Relaxed structures from a DFT study of K on Zr's site in ZrSiO4 (I41/amd)

They can include metastable forms and reference structures, such as a clean host or a free molecule. Learned potentials proposed many of the starting structures, and made any amorphous part.

A periodic cell (KO64Si16Zr15, charge -2, net moment 1 μB), relaxed in DD-RSH-CAM:
96
Lattice="6.6226 -6.6226 5.988 6.6226 6.6226 5.988 -6.6226 -6.6226 5.988" pbc="T T T"
O -1.221 -1.662 2.693
O 1.217 -1.66 2.694
Si -0.002 -1.662 3.754
Zr 3.306 1.659 3.752
O 3.286 -2.865 4.14
O 3.284 -0.45 4.143
O -0.001 -2.893 4.794
O -0.004 -0.431 4.793
Zr 0.002 -4.963 5.243
Si 3.211 -1.66 5.228
O -4.501 -4.973 5.658
O -2.09 -4.964 5.674
O 2.095 -4.961 5.673
O 4.506 -4.972 5.657
O 2.102 1.643 5.675
O 4.51 1.678 5.656
O 1.95 -1.664 6.224
O 4.298 -1.654 6.368
Si -3.304 -4.968 6.741
Si 3.309 -4.966 6.74
Si 3.314 1.655 6.742
Zr 6.621 4.997 6.739
Zr -0.002 -1.661 6.76
K 6.615 -1.648 6.751
O 6.627 -3.968 7.107
O 6.626 0.687 7.056
O 0.008 -6.185 7.178
O -0.003 -3.775 7.18
O 6.625 3.006 7.216
O 6.623 -6.305 7.258
O -3.31 -6.183 7.806
O 3.313 -6.183 7.803
O -3.281 -3.78 7.836
O 3.29 -3.778 7.834
O 3.307 0.462 7.827
O 3.317 2.871 7.803
Zr -3.343 -8.282 8.219
Zr 3.337 -8.282 8.219
Zr 3.374 -1.656 8.222
Si 6.625 1.74 8.235
Si 0.011 -4.981 8.251
Si 6.625 -5.041 8.258
O -1.221 -8.296 8.584
O 1.218 -8.305 8.585
O -1.219 -1.641 8.667
O 1.217 -1.64 8.667
O 5.294 -1.659 8.898
O 7.95 -1.66 8.896
O -1.194 -5.007 9.334
O 1.215 -4.967 9.327
O 5.415 -4.986 9.335
O 7.835 -4.988 9.336
O 5.416 1.674 9.312
O 7.833 1.674 9.312
Si -0.003 -8.425 9.607
Zr 3.317 -4.96 9.736
Si -0.001 -1.618 9.721
Zr 3.306 1.645 9.732
Zr 9.942 1.645 9.733
Si 6.623 -1.661 9.767
O 3.336 -9.488 10.129
O 3.332 -7.072 10.13
O 3.254 -2.889 10.186
O 9.994 -2.891 10.183
O 3.263 -0.424 10.183
O 9.983 -0.426 10.181
O -0.067 -7.015 10.533
O 0.01 -9.615 10.601
O -0.002 -2.835 10.8
O 0 -0.425 10.812
O 6.624 -2.876 10.861
O 6.624 -0.44 10.855
Si 3.407 -8.281 11.215
Zr 6.623 -4.981 11.242
Si 3.298 -1.655 11.22
Si 9.949 -1.657 11.218
Zr 0.003 -11.568 11.276
Zr 0.004 -4.856 11.296
O 2.113 -4.951 11.645
O 4.522 -4.978 11.663
O 4.666 -8.288 12.214
O 2.315 -8.268 12.35
O 2.099 -1.652 12.312
O 4.51 -1.656 12.285
O 8.737 -1.657 12.282
O 11.146 -1.653 12.312
Si 3.311 -4.969 12.73
Zr 6.625 -1.66 12.675
O 6.622 -6.171 13.139
O 6.623 -3.764 13.172
O 3.319 -6.161 13.816
O 3.307 -3.752 13.79
Zr 3.246 -8.278 14.207
Si 6.624 -4.983 14.234
O 5.397 -5.003 15.279
O 7.851 -5.008 15.278

A periodic cell (KO64Si16Zr15, charge +1, net moment 2 μB), relaxed in DD-RSH-CAM:
96
Lattice="6.6226 -6.6226 5.988 6.6226 6.6226 5.988 -6.6226 -6.6226 5.988" pbc="T T T"
O -1.178 -1.68 2.617
O 1.232 -1.654 2.744
Si -0.035 -1.672 3.753
Zr 3.339 1.67 3.766
O 3.219 -0.414 4.146
O 3.296 -2.844 4.168
O -0.129 -2.87 4.837
O -0.136 -0.463 4.82
Si 3.022 -1.628 5.157
Zr -0.006 -4.981 5.255
O -4.515 -4.949 5.627
O 4.544 -4.915 5.628
O 4.531 1.629 5.646
O -2.112 -4.93 5.671
O 2.115 -4.892 5.65
O 2.114 1.648 5.701
O 1.868 -1.665 6.228
O 4.259 -1.508 6.288
Si -3.332 -4.93 6.738
Si 3.339 -4.901 6.709
Zr -0.11 -1.682 6.724
Si 3.341 1.629 6.744
K 6.518 -1.811 6.836
Zr 6.661 4.938 6.751
O 6.741 -4.118 7.135
O 6.622 0.616 7.062
O 0.052 -6.175 7.165
O 6.627 -6.236 7.237
O -0.066 -3.762 7.184
O 6.65 2.953 7.199
O -3.304 -6.142 7.816
O 3.33 -6.115 7.755
O -3.38 -3.728 7.832
O 3.373 -3.675 7.781
O 3.351 0.388 7.791
O 3.37 2.833 7.813
Zr 3.377 -8.26 8.133
Zr -3.279 -8.247 8.242
Si 6.622 1.69 8.233
Si 0.017 -4.981 8.251
Si 6.642 -5.137 8.398
Zr 3.309 -1.634 8.393
O 1.294 -8.418 8.522
O -1.129 -8.162 8.743
O -1.222 -1.67 8.656
O 1.197 -1.677 8.656
O 5.282 -1.684 8.934
O 7.939 -1.696 8.86
O 1.247 -4.922 9.294
O 5.415 1.645 9.319
O 7.819 1.684 9.329
O -1.162 -5.066 9.363
O 7.846 -5.049 9.422
O 5.414 -4.933 9.37
Si 0.161 -8.472 9.648
Zr 3.314 -4.918 9.72
Si 0.001 -1.684 9.725
Zr 3.334 1.678 9.739
Zr 9.916 1.669 9.726
Si 6.627 -1.667 9.793
O 3.504 -7.003 9.96
O 3.292 -9.442 10.085
O 10.034 -2.868 10.189
O 3.249 -2.85 10.227
O 3.261 -0.419 10.221
O 10.006 -0.423 10.185
O 0.017 -9.707 10.594
O 0.723 -7.238 10.712
O 0.007 -2.876 10.822
O 0.014 -0.485 10.809
O 6.651 -2.872 10.894
O 6.651 -0.443 10.865
Si 3.259 -8.152 11.025
Zr 0.008 -11.658 11.099
Si 9.987 -1.644 11.235
Zr 6.616 -4.965 11.3
Zr 0.045 -4.905 11.299
Si 3.321 -1.632 11.287
O 1.729 -7.774 11.57
O 2.129 -4.929 11.639
O 4.52 -4.98 11.681
O 4.142 -8.243 12.349
O 8.774 -1.644 12.274
O 11.191 -1.642 12.3
O 2.126 -1.634 12.375
O 4.536 -1.639 12.354
Si 3.309 -4.962 12.746
Zr 6.666 -1.651 12.713
O 6.592 -6.217 13.118
O 6.597 -3.786 13.181
O 3.232 -6.171 13.826
O 3.334 -3.747 13.823
Si 6.617 -5.027 14.205
Zr 3.286 -8.254 14.368
O 7.854 -5.08 15.241
O 5.401 -5.084 15.26

A periodic cell (KO64Si16Zr15, net moment 1 μB), relaxed in DD-RSH-CAM:
96
Lattice="6.6226 -6.6226 5.988 6.6226 6.6226 5.988 -6.6226 -6.6226 5.988" pbc="T T T"
O -1.177 -1.668 2.612
O 1.221 -1.641 2.73
Si -0.036 -1.666 3.751
Zr 3.338 1.64 3.778
O 3.291 -2.839 4.143
O 3.26 -0.436 4.154
O -0.154 -2.874 4.821
O -0.156 -0.453 4.81
Si 3.139 -1.643 5.238
Zr -0.013 -4.975 5.254
O -4.521 -4.951 5.637
O 4.538 -4.917 5.636
O -2.112 -4.937 5.678
O 2.108 -4.894 5.65
O 2.114 1.641 5.703
O 4.531 1.634 5.66
O 1.82 -1.675 6.148
O 4.195 -1.598 6.4
Si -3.334 -4.935 6.743
Si 3.329 -4.916 6.715
Zr -0.075 -1.682 6.714
Zr 6.673 4.949 6.745
K 6.46 -1.787 6.812
Si 3.336 1.641 6.756
O 6.743 -4.097 7.143
O 6.634 0.631 7.064
O 0.047 -6.179 7.166
O 6.629 -6.221 7.226
O -0.069 -3.77 7.182
O 6.646 2.964 7.196
O 3.328 -6.15 7.736
O -3.309 -6.146 7.823
O -3.375 -3.735 7.837
O 3.319 -3.74 7.833
O 3.372 2.869 7.797
O 3.304 0.465 7.864
Zr 3.383 -8.259 8.133
Si 6.622 1.703 8.233
Zr -3.287 -8.252 8.271
Si 0.009 -4.985 8.251
Zr 3.367 -1.627 8.29
Si 6.641 -5.13 8.396
O 1.295 -8.415 8.519
O 1.216 -1.673 8.63
O -1.123 -8.165 8.738
O -1.208 -1.67 8.659
O 7.947 -1.699 8.848
O 5.3 -1.685 8.947
O 1.23 -4.939 9.304
O 5.416 1.652 9.318
O 7.816 1.696 9.329
O -1.169 -5.066 9.364
O 7.845 -5.055 9.421
O 5.414 -4.934 9.368
Si 0.163 -8.471 9.646
Zr 3.303 -4.901 9.713
Si 0.03 -1.68 9.71
Zr 3.323 1.661 9.733
Zr 9.912 1.692 9.73
Si 6.645 -1.668 9.791
O 3.495 -6.999 9.964
O 3.286 -9.442 10.086
O 3.268 -2.859 10.227
O 10.038 -2.875 10.19
O 3.281 -0.41 10.223
O 10.008 -0.424 10.183
O 0.026 -9.71 10.587
O 0.718 -7.237 10.709
O 0.027 -2.872 10.813
O 0.031 -0.48 10.798
O 6.668 -2.875 10.892
O 6.668 -0.441 10.863
Si 3.249 -8.152 11.025
Zr 0.002 -11.652 11.103
Si 9.993 -1.647 11.231
Zr 6.612 -4.97 11.299
Zr 0.042 -4.901 11.299
Si 3.333 -1.633 11.272
O 1.716 -7.779 11.571
O 2.125 -4.929 11.641
O 4.522 -4.981 11.687
O 8.778 -1.648 12.268
O 11.203 -1.64 12.29
O 4.124 -8.244 12.352
O 2.132 -1.634 12.365
O 4.545 -1.641 12.352
Si 3.307 -4.965 12.746
Zr 6.663 -1.651 12.711
O 6.589 -6.21 13.119
O 6.594 -3.784 13.182
O 3.231 -6.17 13.828
O 3.33 -3.749 13.819
Si 6.61 -5.022 14.208
Zr 3.299 -8.26 14.367
O 5.392 -5.079 15.26
O 7.837 -5.066 15.251

A periodic cell (KO64Si16Zr15, charge +3), relaxed in DD-RSH-CAM:
96
Lattice="6.6226 -6.6226 5.988 6.6226 6.6226 5.988 -6.6226 -6.6226 5.988" pbc="T T T"
O -0.004 -0.31 2.267
O -1.179 -2.282 2.631
O 1.111 -2.304 2.659
Si -0.055 -1.487 3.603
Zr 3.284 1.664 3.746
O 3.075 -0.456 4.071
O 3.347 -2.829 4.151
O -0.091 -2.72 4.801
O -0.132 -0.366 4.771
Si 3.146 -1.615 5.2
Zr 0.026 -4.842 5.317
O -4.411 -5.128 5.477
O 4.551 -4.946 5.577
O -2.072 -4.881 5.699
O 2.132 -4.911 5.693
O 4.598 1.554 5.678
O 2.162 1.659 5.686
O 1.897 -1.674 6.249
O 4.236 -1.444 6.337
Zr -0.162 -1.578 6.644
Si -3.34 -4.957 6.707
Si 3.387 -4.943 6.698
Zr 6.643 4.851 6.655
Si 3.373 1.63 6.751
O 6.8 -4.812 6.984
O 6.652 2.772 7.024
O 0.024 -6.109 7.221
O -0.026 -3.657 7.174
K 6.148 -2.543 7.172
O -3.338 -6.154 7.809
O 3.413 -6.144 7.784
O -3.476 -3.718 7.764
O 3.412 -3.707 7.764
O 3.362 2.885 7.778
O 3.313 0.486 7.91
Zr 3.091 -1.634 8.039
Zr 3.322 -8.292 8.152
Si 0.002 -4.878 8.228
Zr -3.26 -8.302 8.26
Si 6.663 -5.338 8.44
O 1.246 -8.296 8.616
O -1.294 -1.572 8.644
O -1.183 -8.164 8.739
O 1.145 -1.501 8.651
Si 6.664 2.789 8.661
O 7.731 -1.506 8.783
O -1.195 -4.927 9.321
O 1.227 -4.846 9.282
O 5.431 -4.828 9.344
O 4.994 -1.19 9.262
O 7.837 -4.919 9.449
O 5.472 1.909 9.373
O 7.821 1.91 9.407
Si 0.068 -8.403 9.704
Zr 3.346 -4.924 9.698
Si -0.077 -1.561 9.689
Zr 9.902 1.694 9.735
Zr 3.412 1.79 9.706
Si 6.642 -1.439 9.908
O 3.427 -7.038 10.031
O 3.207 -9.433 10.125
O 3.218 -2.864 10.13
O 4.021 -0.583 10.127
O 9.956 -2.846 10.159
O 9.921 -0.425 10.165
O 0.046 -9.592 10.703
O 0.391 -7.045 10.726
O -0.021 -2.822 10.721
O 6.575 -2.722 10.865
O -0.035 -0.453 10.877
Zr 0.046 -11.591 10.992
O 6.696 -0.289 10.983
Si 3.3 -8.187 11.119
Zr 0.021 -4.798 11.111
Si 9.96 -1.633 11.229
Zr 6.622 -4.85 11.273
Si 3.437 -1.798 11.281
O 2.07 -4.983 11.621
O 4.48 -4.933 11.642
O 0.76 -7.328 12.032
O 1.948 -8.037 12.128
O 2.152 -1.573 12.232
O 4.317 -8.265 12.334
O 8.769 -1.638 12.317
O 11.191 -1.632 12.292
O 4.568 -1.75 12.403
Si 3.269 -4.968 12.721
Zr 6.671 -1.564 12.777
O 6.593 -6.126 13.052
O 6.638 -3.695 13.136
O 3.212 -6.167 13.808
O 3.297 -3.742 13.779
Si 6.629 -4.948 14.149
Zr 3.196 -8.234 14.307
O 5.404 -4.997 15.195
O 7.861 -5.002 15.189

A periodic cell (KO64Si16Zr15, charge +1), relaxed in DD-RSH-CAM:
96
Lattice="6.6226 -6.6226 5.988 6.6226 6.6226 5.988 -6.6226 -6.6226 5.988" pbc="T T T"
O -0.023 -0.348 2.315
O -1.17 -2.328 2.654
O 1.108 -2.331 2.694
Si -0.05 -1.526 3.641
Zr 3.286 1.676 3.748
O 3.152 -0.442 4.09
O 3.351 -2.815 4.153
O -0.094 -2.756 4.825
O -0.103 -0.394 4.796
Si 3.201 -1.608 5.24
Zr -0.012 -4.908 5.293
O -4.504 -4.897 5.566
O 4.514 -4.896 5.569
O -2.112 -4.923 5.715
O 2.11 -4.905 5.7
O 4.602 1.589 5.661
O 2.164 1.68 5.674
O 1.94 -1.637 6.24
O 4.327 -1.491 6.343
Si -3.372 -4.912 6.728
Si 3.367 -4.914 6.717
Zr -0.045 -1.609 6.679
Si 3.378 1.662 6.739
Zr 6.638 4.828 6.694
O 6.664 -4.902 6.992
O 6.632 2.742 7.043
K 6.375 -2.543 7.059
O 0.024 -6.13 7.18
O -0.045 -3.697 7.161
O -3.405 -6.128 7.812
O 3.41 -6.139 7.771
O -3.425 -3.7 7.817
O 3.394 -3.713 7.815
O 3.338 2.901 7.771
O 3.354 0.508 7.863
Zr -3.277 -8.288 8.247
Zr 3.304 -8.29 8.171
Si 0.005 -4.908 8.211
Zr 3.353 -1.563 8.229
Si 6.629 -5.376 8.467
O 1.234 -8.279 8.563
O 1.208 -1.566 8.636
O -1.196 -8.17 8.679
O -1.226 -1.565 8.655
Si 6.616 2.771 8.682
O 7.917 -1.589 8.844
O 5.268 -1.537 8.949
O -1.19 -4.963 9.306
O 1.225 -4.863 9.27
O 5.425 -4.864 9.393
O 7.833 -4.93 9.428
O 5.436 1.877 9.391
O 7.792 1.886 9.405
Si 0.057 -8.401 9.64
Zr 3.346 -4.862 9.715
Si 0.007 -1.568 9.684
Zr 3.353 1.684 9.746
Zr 9.882 1.719 9.744
Si 6.619 -1.54 9.781
O 3.466 -7.017 10.018
O 3.205 -9.421 10.124
O 3.229 -2.829 10.211
O 10.033 -2.843 10.191
O 3.234 -0.373 10.218
O 9.989 -0.397 10.188
O 0.039 -9.604 10.619
O 0.361 -7.031 10.657
O 0.002 -2.828 10.733
O 6.639 -2.767 10.874
O 0.01 -0.46 10.883
O 6.657 -0.353 10.886
Zr 0.01 -11.598 10.995
Si 3.332 -8.172 11.105
Zr 0.027 -4.802 11.102
Si 9.981 -1.616 11.237
Zr 6.617 -4.858 11.278
Si 3.289 -1.6 11.252
O 2.073 -4.96 11.627
O 4.489 -4.937 11.669
O 0.77 -7.26 11.958
O 1.966 -7.944 12.083
O 4.33 -8.258 12.338
O 4.497 -1.605 12.337
O 8.774 -1.619 12.299
O 11.194 -1.618 12.323
O 2.076 -1.619 12.361
Si 3.272 -4.946 12.731
Zr 6.63 -1.579 12.682
O 6.604 -6.127 13.059
O 6.613 -3.699 13.149
O 3.209 -6.139 13.823
O 3.312 -3.725 13.79
Si 6.614 -4.956 14.156
Zr 3.265 -8.214 14.335
O 5.39 -5.013 15.199
O 7.845 -5.015 15.192

A periodic cell (KO64Si16Zr15, charge +1, net moment 2 μB), relaxed in HSE06:
96
Lattice="6.6226 -6.6226 5.988 6.6226 6.6226 5.988 -6.6226 -6.6226 5.988" pbc="T T T"
O -1.175 -1.685 2.609
O 1.246 -1.662 2.739
Si -0.027 -1.671 3.751
Zr 3.338 1.675 3.758
O 3.214 -0.399 4.15
O 3.322 -2.842 4.186
O -0.129 -2.877 4.835
O -0.135 -0.452 4.818
Si 3.048 -1.615 5.182
Zr -0.005 -4.981 5.253
O -4.521 -4.953 5.625
O 4.547 -4.932 5.627
O 4.54 1.644 5.64
O -2.103 -4.93 5.67
O 2.103 -4.888 5.651
O 2.106 1.659 5.696
O 1.872 -1.666 6.245
O 4.255 -1.456 6.324
Si -3.331 -4.929 6.736
Si 3.336 -4.909 6.708
Zr -0.123 -1.682 6.726
Si 3.342 1.64 6.735
Zr 6.665 4.912 6.746
K 6.501 -1.844 6.83
O 6.723 -4.135 7.1
O 6.618 0.575 7.059
O 0.058 -6.183 7.159
O -0.075 -3.756 7.185
O 6.652 2.93 7.19
O 6.618 -6.26 7.26
O -3.307 -6.147 7.816
O 3.326 -6.13 7.758
O -3.383 -3.716 7.826
O 3.373 -3.676 7.781
O 3.352 0.38 7.77
O 3.371 2.842 7.816
Zr 3.381 -8.258 8.139
Zr -3.274 -8.241 8.25
Si 0.016 -4.984 8.247
Si 6.622 1.661 8.229
Si 6.64 -5.106 8.389
Zr 3.297 -1.642 8.37
O 1.303 -8.41 8.532
O -1.235 -1.668 8.661
O 1.192 -1.678 8.651
O -1.141 -8.134 8.754
O 7.935 -1.695 8.841
O 5.267 -1.684 8.928
O 1.252 -4.925 9.294
O 5.409 1.628 9.316
O 7.827 1.674 9.327
O -1.168 -5.085 9.362
O 7.854 -5.03 9.413
O 5.406 -4.913 9.37
Si 0.157 -8.459 9.656
Zr 3.313 -4.913 9.723
Si -0.002 -1.688 9.73
Zr 3.334 1.675 9.744
Zr 9.921 1.672 9.731
Si 6.62 -1.666 9.784
O 3.524 -6.997 9.967
O 3.297 -9.453 10.096
O 3.244 -2.858 10.227
O 10.031 -2.873 10.187
O 3.256 -0.409 10.214
O 10.001 -0.414 10.186
O 0.005 -9.704 10.599
O 0.728 -7.217 10.731
O 0.006 -2.893 10.823
O 0.015 -0.486 10.822
O 6.654 -2.878 10.887
O 6.653 -0.436 10.858
Si 3.27 -8.152 11.034
Zr 0.009 -11.658 11.105
Si 9.986 -1.643 11.235
Zr 6.616 -4.962 11.294
Zr 0.044 -4.934 11.288
Si 3.324 -1.629 11.282
O 1.736 -7.765 11.6
O 2.123 -4.927 11.638
O 4.526 -4.974 11.681
O 8.765 -1.646 12.276
O 11.199 -1.646 12.301
O 4.172 -8.244 12.355
O 2.121 -1.633 12.373
O 4.549 -1.636 12.351
Si 3.309 -4.955 12.748
Zr 6.667 -1.648 12.713
O 6.592 -6.222 13.116
O 6.593 -3.767 13.183
O 3.228 -6.175 13.824
O 3.338 -3.734 13.829
Si 6.618 -5.021 14.203
Zr 3.278 -8.25 14.36
O 7.867 -5.079 15.234
O 5.392 -5.086 15.256

A periodic cell (KO64Si16Zr15, charge -2, net moment 1 μB), relaxed in HSE06:
96
Lattice="6.6226 -6.6226 5.988 6.6226 6.6226 5.988 -6.6226 -6.6226 5.988" pbc="T T T"
O -1.229 -1.658 2.717
O 1.252 -1.657 2.703
Si 0.018 -1.657 3.746
Zr 3.323 1.687 3.73
O 3.313 -2.887 4.099
O 3.313 -0.427 4.099
O 0.053 -2.875 4.821
O 0.052 -0.438 4.82
Si 3.211 -1.657 5.103
Zr 0.008 -4.968 5.25
O -4.511 -4.962 5.64
O 4.514 -4.96 5.646
O 4.514 1.647 5.646
O -2.087 -4.942 5.668
O 2.099 -4.941 5.677
O 2.099 1.626 5.677
O 2.065 -1.656 6.236
O 4.223 -1.656 6.366
Si -3.313 -4.953 6.73
Si 3.321 -4.946 6.743
K 6.57 -1.657 6.725
Si 3.321 1.633 6.743
Zr 6.612 4.966 6.726
Zr -0.031 -1.657 6.753
O 6.618 -3.961 7.102
O 6.616 0.647 7.102
O 0.002 -6.172 7.169
O 0.015 -3.746 7.151
O 6.631 -6.327 7.252
O 6.632 3.013 7.251
O -3.317 -6.181 7.783
O 3.325 -6.175 7.804
O -3.306 -3.756 7.822
O 3.321 -3.744 7.838
O 3.321 0.431 7.838
O 3.325 2.862 7.805
Zr -3.309 -8.279 8.178
Zr 3.317 -8.279 8.231
Si 6.628 -5.054 8.246
Si 0.004 -4.954 8.24
Si 6.628 1.741 8.245
Zr 3.346 -1.657 8.365
O -1.226 -8.28 8.58
O 1.228 -8.279 8.603
O -1.227 -1.657 8.643
O 1.212 -1.657 8.657
O 5.281 -1.657 8.899
O 7.938 -1.657 8.883
O 5.414 -4.996 9.336
O 7.846 -4.98 9.331
O -1.237 -4.908 9.274
O 1.241 -4.923 9.28
O 5.415 1.683 9.336
O 7.845 1.666 9.331
Si -0.007 -8.28 9.68
Zr 3.309 -4.983 9.734
Si -0.018 -1.657 9.733
Zr 9.945 1.622 9.72
Zr 3.309 1.67 9.735
Si 6.621 -1.657 9.778
O 3.321 -9.493 10.131
O 3.323 -7.066 10.131
O 3.247 -2.89 10.198
O 9.979 -2.889 10.185
O 3.248 -0.423 10.197
O 9.979 -0.425 10.184
O -0.037 -9.607 10.565
O -0.037 -6.952 10.565
O -0.011 -2.88 10.8
O -0.011 -0.433 10.8
O 6.621 -2.882 10.864
O 6.621 -0.432 10.864
Zr 0.003 -11.53 11.241
Si 3.376 -8.279 11.217
Zr 0.003 -5.029 11.241
Zr 6.631 -4.968 11.237
Si 3.292 -1.657 11.242
Si 9.943 -1.657 11.229
O 2.112 -4.976 11.629
O 4.535 -4.994 11.656
O 4.654 -8.28 12.214
O 2.093 -1.656 12.321
O 4.521 -1.657 12.282
O 8.724 -1.656 12.295
O 11.14 -1.657 12.325
O 2.278 -8.278 12.356
Si 3.309 -4.983 12.718
Zr 6.631 -1.657 12.728
O 6.637 -6.19 13.139
O 6.625 -3.765 13.157
O 3.317 -6.18 13.811
O 3.306 -3.755 13.771
Zr 3.227 -8.28 14.205
Si 6.627 -4.982 14.228
O 5.386 -5.028 15.262
O 7.864 -5.013 15.268

A periodic cell (KO64Si16Zr15, charge -2, net moment 1 μB), relaxed in HSE06:
96
Lattice="6.6226 -6.6226 5.988 6.6226 6.6226 5.988 -6.6226 -6.6226 5.988" pbc="T T T"
O -1.252 -1.657 2.703
O 1.229 -1.658 2.715
Si -0.017 -1.657 3.746
Zr 3.314 1.639 3.745
O 3.299 -2.869 4.142
O 3.298 -0.444 4.142
O -0.048 -2.874 4.821
O -0.047 -0.439 4.821
Si 3.243 -1.656 5.23
Zr -0.009 -4.968 5.251
O -4.513 -4.959 5.647
O 4.51 -4.962 5.64
O 4.51 1.647 5.64
O -2.099 -4.941 5.677
O 2.088 -4.943 5.667
O 2.088 1.629 5.667
O 1.967 -1.657 6.23
O 4.341 -1.656 6.367
Si 3.313 -4.954 6.729
Si -3.32 -4.946 6.744
K 6.676 -1.657 6.726
Si 3.313 1.64 6.729
Zr 6.633 4.966 6.723
Zr 0.031 -1.657 6.757
O 6.627 -3.964 7.103
O 6.629 0.651 7.104
O 6.615 -6.329 7.25
O -0.003 -6.171 7.171
O -0.014 -3.747 7.151
O 6.613 3.015 7.248
O -3.325 -6.175 7.805
O 3.316 -6.181 7.783
O 3.307 -3.757 7.822
O -3.32 -3.743 7.839
O 3.306 0.443 7.822
O 3.316 2.868 7.783
Zr -3.317 -8.279 8.226
Zr 3.306 -8.279 8.176
Si 6.617 -5.058 8.245
Si -0.005 -4.953 8.241
Zr 3.394 -1.657 8.217
Si 6.617 1.744 8.245
O -1.229 -8.28 8.603
O 1.223 -8.28 8.579
O 1.227 -1.657 8.643
O -1.214 -1.657 8.659
O 5.306 -1.657 8.885
O 7.967 -1.657 8.904
O 5.4 -4.985 9.332
O 7.831 -4.999 9.337
O -1.242 -4.924 9.28
O 1.237 -4.909 9.274
O 5.4 1.671 9.331
O 7.831 1.687 9.337
Si 0.006 -8.28 9.68
Zr 3.299 -4.935 9.72
Si 0.018 -1.657 9.733
Zr 3.299 1.621 9.72
Zr 9.936 1.67 9.733
Si 6.624 -1.657 9.778
O 3.307 -9.509 10.084
O 3.307 -7.05 10.084
O 3.268 -2.89 10.184
O 9.997 -2.888 10.199
O 3.268 -0.424 10.184
O 9.997 -0.426 10.199
O 0.036 -9.608 10.564
O 0.036 -6.951 10.563
O 0.008 -2.88 10.799
O 0.008 -0.433 10.799
O 6.624 -2.882 10.865
O 6.624 -0.432 10.865
Si 3.416 -8.279 11.088
Zr -0.001 -11.532 11.242
Zr -0.001 -5.027 11.242
Zr 6.614 -4.968 11.239
Si 3.302 -1.657 11.228
Si 9.954 -1.657 11.246
O 2.109 -4.977 11.635
O 4.524 -4.996 11.665
O 4.563 -8.279 12.216
O 2.105 -1.657 12.324
O 4.521 -1.656 12.293
O 8.722 -1.657 12.284
O 11.152 -1.656 12.324
O 2.409 -8.279 12.354
Si 3.302 -4.991 12.732
Zr 6.613 -1.657 12.728
O 6.609 -6.189 13.139
O 6.619 -3.765 13.159
O 3.302 -6.193 13.827
O 3.298 -3.761 13.792
Si 6.618 -4.983 14.229
Zr 3.278 -8.279 14.355
O 5.381 -5.012 15.268
O 7.86 -5.027 15.262

A periodic cell (KO64Si16Zr15, charge +1, net moment 2 μB), relaxed in DD-RSH-CAM:
96
Lattice="6.6226 -6.6226 5.988 6.6226 6.6226 5.988 -6.6226 -6.6226 5.988" pbc="T T T"
O -1.169 -1.663 2.619
O 1.24 -1.633 2.751
Si -0.027 -1.655 3.752
Zr 3.351 1.659 3.774
O 3.364 -2.854 4.092
O 3.319 -0.438 4.113
O -0.136 -2.854 4.843
O -0.162 -0.455 4.828
Si 3.162 -1.659 5.117
Zr 0.001 -4.982 5.254
O -4.513 -4.932 5.635
O 4.543 -4.907 5.643
O -2.101 -4.922 5.675
O 2.119 -4.867 5.658
O 2.125 1.601 5.712
O 4.537 1.617 5.665
O 1.74 -1.754 5.932
O 3.949 -1.601 6.46
Si -3.324 -4.925 6.739
Si 3.338 -4.901 6.729
Zr -0.246 -1.675 6.742
Zr 6.672 4.961 6.743
K 6.319 -1.747 6.766
Si 3.347 1.621 6.769
O 6.64 0.642 7.067
O 0.057 -6.164 7.162
O 6.641 -6.21 7.219
O 6.746 -4.063 7.155
O -0.082 -3.749 7.188
O 6.661 2.977 7.196
O 3.337 -6.145 7.746
O -3.298 -6.139 7.812
O -3.367 -3.723 7.834
O 3.381 2.863 7.799
O 3.331 -3.735 7.869
O 3.322 0.458 7.901
Zr 3.39 -8.262 8.133
Zr -3.263 -8.255 8.225
Si 6.634 1.716 8.235
Si 0.011 -4.974 8.252
Si 6.656 -5.122 8.391
Zr 3.366 -1.627 8.445
O 1.309 -8.426 8.523
O 1.194 -1.668 8.566
O -1.099 -8.157 8.718
O -1.23 -1.666 8.664
O 7.916 -1.706 8.807
O 5.3 -1.682 8.966
O 1.232 -4.937 9.305
O 5.432 1.67 9.326
O 7.831 1.706 9.332
O -1.167 -5.052 9.364
O 7.859 -5.056 9.42
O 5.43 -4.938 9.372
Si 0.173 -8.475 9.642
Zr 3.31 -4.924 9.717
Si 0.036 -1.673 9.694
Zr 3.332 1.682 9.736
Zr 9.927 1.665 9.721
Si 6.655 -1.67 9.798
O 3.482 -7.008 9.979
O 3.301 -9.443 10.093
O 10.022 -2.872 10.193
O 9.988 -0.432 10.183
O 3.252 -2.856 10.258
O 3.27 -0.413 10.258
O -0.002 -9.705 10.586
O 0.731 -7.257 10.72
O 0.043 -2.863 10.795
O 0.051 -0.477 10.782
O 6.684 -2.871 10.896
O 6.687 -0.442 10.862
Si 3.238 -8.161 11.035
Zr 0.01 -11.647 11.11
Si 9.996 -1.647 11.238
Zr 6.621 -4.963 11.302
Zr 0.051 -4.887 11.298
Si 3.332 -1.634 11.306
O 1.701 -7.834 11.596
O 2.131 -4.947 11.637
O 4.529 -4.998 11.682
O 4.153 -8.248 12.349
O 8.786 -1.645 12.279
O 11.212 -1.637 12.285
O 2.135 -1.632 12.387
O 4.555 -1.643 12.358
Si 3.314 -4.978 12.74
Zr 6.683 -1.65 12.717
O 6.591 -6.227 13.127
O 6.601 -3.796 13.18
O 3.235 -6.187 13.822
O 3.337 -3.761 13.804
Si 6.616 -5.03 14.213
Zr 3.252 -8.262 14.378
O 5.398 -5.096 15.264
O 7.843 -5.058 15.256
